Relaxed structures: FeCoNi

In FeCoNi, every Fe atom was replaced by Al, Mn, Ru or Pd. Each began in the structure of FeCoNi, and the atoms and the lattice relaxed within its symmetry.

AlCoNi (P3m1), spin-polarized, unstable to distortion according to a learned potential, relaxed in PBE (VASP):
{"group": "P3m1", "cell": {"a": 3.988, "c": 2.569}, "sites": [["Al", "1a", 0, 0, 0.986], ["Co", "1c", "2/3", "1/3", 0.3245], ["Ni", "1b", "1/3", "2/3", 0.6895]]}

AlCoNi (P3m1), held on the lattice of FeCoNi, spin-polarized, relaxed in PBE (VASP):
{"group": "P3m1", "cell": {"a": 4.002, "c": 2.438}, "sites": [["Al", "1a", 0, 0, 0.986], ["Co", "1c", "2/3", "1/3", 0.3219], ["Ni", "1b", "1/3", "2/3", 0.6921]]}
